Relaxed structures: Pt4Pd5Zn

Films of Pt4Pd5Zn with (110) faces were cut to different thicknesses. Each has the bulk's composition, and bare surfaces. Indices refer to the conventional cell of the ordered crystal (Pmmm). On the tetragonal axes of the simpler crystal in which Zn and Pt aren't told apart, (110) is of the type {101}. The in-plane lattice was held at the bulk's, and all atoms relaxed.

Pt4Pd5Zn (Pmmm), relaxed in PBEsol:
{"group": "Pmmm", "cell": {"a": 2.754, "b": 3.841, "c": 13.793}, "sites": [["Pd", "1a", 0, 0, 0], ["Pd", "2q", 0, 0, 0.2021], ["Pd", "2q", 0, 0, 0.4034], ["Pt", "2t", 0.5, 0.5, 0.1005], ["Pt", "2t", 0.5, 0.5, 0.3026], ["Zn", "1h", 0.5, 0.5, 0.5]]}

The (110) surface of Pt4Pd5Zn (Pmmm), 4.5 Å film, relaxed in r2SCAN:
20
Lattice="13.9086 0 0 0 4.7508 0 0 0 15.2381" pbc="T T F"
Pd 0 3.078 6.367
Pd 2.772 3.075 6.381
Pd 11.137 3.075 6.381
Pt 1.349 0.74 6.55
Pt 4.074 0.747 6.538
Pt 9.835 0.747 6.538
Pt 12.559 0.74 6.55
Zn 6.954 0.829 6.542
Pd 5.567 3.194 6.539
Pd 8.341 3.194 6.539
Pd 5.567 1.468 8.699
Pd 8.341 1.468 8.699
Zn 6.954 3.833 8.696
Pt 1.349 3.921 8.688
Pt 4.074 3.914 8.7
Pt 9.835 3.914 8.7
Pt 12.559 3.921 8.688
Pd 0 1.583 8.871
Pd 2.772 1.587 8.857
Pd 11.137 1.587 8.857

The (110) surface of Pt4Pd5Zn (Pmmm), 4.5 Å film, relaxed in PBEsol:
20
Lattice="13.7932 0 0 0 4.726 0 0 0 15.2381" pbc="T T F"
Pd 0 3.073 6.395
Pd 2.751 3.068 6.407
Pd 11.042 3.068 6.407
Pt 4.055 0.744 6.54
Pt 9.738 0.744 6.54
Zn 6.897 0.812 6.524
Pd 5.518 3.168 6.544
Pd 8.275 3.168 6.544
Pt 1.345 0.743 6.552
Pt 12.448 0.743 6.552
Pd 5.518 1.47 8.694
Pd 8.275 1.47 8.694
Zn 6.897 3.825 8.714
Pt 1.345 3.894 8.686
Pt 4.055 3.894 8.698
Pt 9.738 3.894 8.698
Pt 12.448 3.894 8.686
Pd 0 1.564 8.843
Pd 2.751 1.57 8.831
Pd 11.042 1.57 8.831

The (110) surface of Pt4Pd5Zn (Pmmm), 6.7 Å film, relaxed in r2SCAN:
30
Lattice="13.9086 0 0 0 4.7508 0 0 0 17.4762" pbc="T T F"
Pd 0 3.024 6.36
Pd 2.797 3.041 6.399
Pd 11.111 3.041 6.399
Pt 1.369 0.645 6.508
Pt 12.539 0.645 6.508
Pt 4.159 0.676 6.527
Pt 9.75 0.676 6.527
Zn 6.954 0.766 6.513
Pd 5.592 3.126 6.53
Pd 8.316 3.126 6.53
Pd 0 1.524 8.738
Pd 2.772 1.524 8.738
Pd 5.598 1.524 8.738
Pd 8.311 1.524 8.738
Pd 11.137 1.524 8.738
Pt 1.36 3.9 8.738
Pt 4.128 3.9 8.738
Zn 6.954 3.9 8.738
Pt 9.781 3.9 8.738
Pt 12.549 3.9 8.738
Pt 4.159 2.373 10.95
Pt 9.75 2.373 10.95
Pd 5.592 4.673 10.947
Pd 8.316 4.673 10.947
Zn 6.954 2.282 10.963
Pt 1.369 2.404 10.968
Pt 12.539 2.404 10.968
Pd 0 0.024 11.117
Pd 2.797 0.007 11.077
Pd 11.111 0.007 11.077

The (110) surface of Pt4Pd5Zn (Pmmm), 6.7 Å film, relaxed in PBEsol:
30
Lattice="13.7932 0 0 0 4.726 0 0 0 17.4762" pbc="T T F"
Pd 0 3.047 6.398
Pd 2.769 3.056 6.428
Pd 11.024 3.056 6.428
Pt 1.359 0.682 6.522
Pt 4.123 0.698 6.538
Pt 9.67 0.698 6.538
Pt 12.434 0.682 6.522
Zn 6.897 0.771 6.509
Pd 5.537 3.119 6.541
Pd 8.256 3.119 6.541
Pd 0 1.516 8.738
Pd 2.752 1.516 8.738
Pd 5.546 1.516 8.738
Pd 8.247 1.516 8.738
Pd 11.041 1.516 8.738
Pt 1.355 3.879 8.738
Pt 4.102 3.879 8.738
Zn 6.897 3.879 8.738
Pt 9.691 3.879 8.738
Pt 12.438 3.879 8.738
Pt 4.123 2.334 10.938
Pt 9.67 2.334 10.938
Pd 5.537 4.639 10.935
Pd 8.256 4.639 10.935
Zn 6.897 2.262 10.967
Pt 1.359 2.35 10.955
Pt 12.434 2.35 10.955
Pd 2.769 4.702 11.048
Pd 11.024 4.702 11.048
Pd 0 4.712 11.078

The (110) surface of Pt4Pd5Zn (Pmmm), 9.0 Å film, relaxed in r2SCAN:
40
Lattice="13.9086 0 0 0 4.7508 0 0 0 19.7143" pbc="T T F"
Pd 0 3.062 6.392
Pd 2.798 3.063 6.422
Pd 11.111 3.063 6.422
Pt 1.382 0.678 6.509
Pt 4.161 0.678 6.525
Pt 9.748 0.678 6.525
Pt 12.527 0.678 6.509
Zn 6.954 0.76 6.487
Pd 5.585 3.116 6.512
Pd 8.324 3.116 6.512
Pd 0 1.504 8.726
Pd 2.798 1.517 8.743
Pd 5.616 1.495 8.731
Pd 8.292 1.495 8.731
Pd 11.111 1.517 8.743
Pt 1.383 3.868 8.742
Zn 6.954 3.872 8.723
Pt 12.525 3.868 8.742
Pt 4.199 3.876 8.756
Pt 9.709 3.876 8.756
Pt 1.383 2.317 10.972
Pt 4.199 2.31 10.958
Zn 6.954 2.313 10.991
Pt 9.709 2.31 10.958
Pt 12.525 2.317 10.972
Pd 0 4.682 10.988
Pd 2.798 4.669 10.972
Pd 5.616 4.691 10.983
Pd 8.292 4.691 10.983
Pd 11.111 4.669 10.972
Zn 6.954 0.675 13.227
Pt 1.382 0.757 13.205
Pt 4.161 0.756 13.189
Pt 9.748 0.756 13.189
Pt 12.527 0.757 13.205
Pd 5.585 3.069 13.202
Pd 8.324 3.069 13.202
Pd 0 3.124 13.322
Pd 2.798 3.123 13.293
Pd 11.111 3.123 13.293

The (110) surface of Pt4Pd5Zn (Pmmm), 9.0 Å film, relaxed in PBEsol:
40
Lattice="13.7932 0 0 0 4.726 0 0 0 19.7143" pbc="T T F"
Pd 0 3.069 6.426
Pt 1.367 0.702 6.527
Pt 4.121 0.696 6.546
Pt 9.672 0.696 6.546
Pt 12.426 0.702 6.527
Zn 6.897 0.767 6.499
Pd 2.771 3.067 6.455
Pd 5.532 3.112 6.539
Pd 8.262 3.112 6.539
Pd 11.022 3.067 6.455
Pd 0 1.504 8.739
Pd 5.562 1.493 8.741
Pd 8.231 1.493 8.741
Pt 1.371 3.856 8.743
Zn 6.897 3.861 8.731
Pt 12.422 3.856 8.743
Pd 2.771 1.512 8.751
Pd 11.022 1.512 8.751
Pt 4.158 3.86 8.76
Pt 9.635 3.86 8.76
Pt 1.371 2.297 10.971
Pt 4.158 2.293 10.954
Zn 6.897 2.293 10.983
Pt 9.635 2.293 10.954
Pt 12.422 2.297 10.971
Pd 0 4.65 10.976
Pd 2.771 4.642 10.964
Pd 11.022 4.642 10.964
Pd 5.562 4.66 10.973
Pd 8.231 4.66 10.973
Pt 1.367 0.725 13.187
Pt 4.121 0.731 13.168
Zn 6.897 0.661 13.216
Pt 9.672 0.731 13.168
Pt 12.426 0.725 13.187
Pd 5.532 3.042 13.176
Pd 8.262 3.042 13.176
Pd 0 3.084 13.289
Pd 2.771 3.086 13.259
Pd 11.022 3.086 13.259
